Relaxed structures: Sr2RuCuZn6

In Sr2RuCuZn6, every Cu atom was replaced by Ag or Au. Each began in the structure of Sr2RuCuZn6, and the atoms and the lattice relaxed within its symmetry.

Sr2RuCuZn6 (C2/m), relaxed in PBEsol (our DFT code):
{"group": "C2/m", "cell": {"a": 11.018, "b": 6.39, "c": 6.772, "beta": 122.62}, "sites": [["Cu", "2d", 0, 0.5, 0.5], ["Ru", "2a", 0, 0, 0], ["Sr", "4i", 0.2083, 0.5, 0.1262], ["Zn", "4i", 0.2489, 0.5, 0.672], ["Zn", "8j", 0.038, 0.2119, 0.3286]]}

Sr2RuCuZn6 (C2/m), relaxed in HSE06 (our DFT code):
{"group": "C2/m", "cell": {"a": 11.273, "b": 6.51, "c": 6.922, "beta": 122.86}, "sites": [["Cu", "2d", 0, 0.5, 0.5], ["Ru", "2a", 0, 0, 0], ["Sr", "4i", 0.2142, 0.5, 0.1425], ["Zn", "4i", 0.2498, 0, 0.3093], ["Zn", "8j", 0.0299, 0.2203, 0.3092]]}

Sr2RuCuZn6 (C2/m), relaxed in HSE12s (our DFT code):
{"group": "C2/m", "cell": {"a": 11.29, "b": 6.519, "c": 6.941, "beta": 122.8}, "sites": [["Cu", "2d", 0, 0.5, 0.5], ["Ru", "2a", 0, 0, 0], ["Sr", "4i", 0.2139, 0.5, 0.1419], ["Zn", "4i", 0.2492, 0, 0.3091], ["Zn", "8j", 0.0301, 0.2195, 0.3091]]}

Sr2RuCuZn6 (C2/m), relaxed in WC (SIESTA):
{"group": "C2/m", "cell": {"a": 10.995, "b": 6.353, "c": 6.751, "beta": 122.86}, "sites": [["Cu", "2d", 0, 0.5, 0.5], ["Ru", "2a", 0, 0, 0], ["Sr", "4i", 0.2095, 0.5, 0.1276], ["Zn", "4i", 0.2483, 0.5, 0.6689], ["Zn", "8j", 0.0399, 0.2123, 0.3309]]}

Sr2RuAgZn6 (C2/m), unstable to distortion according to a learned potential, relaxed in PBEsol (our DFT code):
{"group": "C2/m", "cell": {"a": 11.066, "b": 6.669, "c": 6.799, "beta": 120.78}, "sites": [["Ag", "2d", 0, 0.5, 0.5], ["Ru", "2a", 0, 0, 0], ["Sr", "4i", 0.2059, 0.5, 0.1315], ["Zn", "4i", 0.2416, 0, 0.3138], ["Zn", "8j", 0.031, 0.1996, 0.3203]]}

Sr2RuAuZn6 (C2/m), unstable to distortion according to a learned potential, relaxed in PBEsol (our DFT code):
{"group": "C2/m", "cell": {"a": 11.047, "b": 6.666, "c": 6.842, "beta": 120.49}, "sites": [["Au", "2d", 0, 0.5, 0.5], ["Ru", "2a", 0, 0, 0], ["Sr", "4i", 0.2054, 0.5, 0.1319], ["Zn", "4i", 0.241, 0, 0.3062], ["Zn", "8j", 0.0276, 0.2027, 0.3119]]}
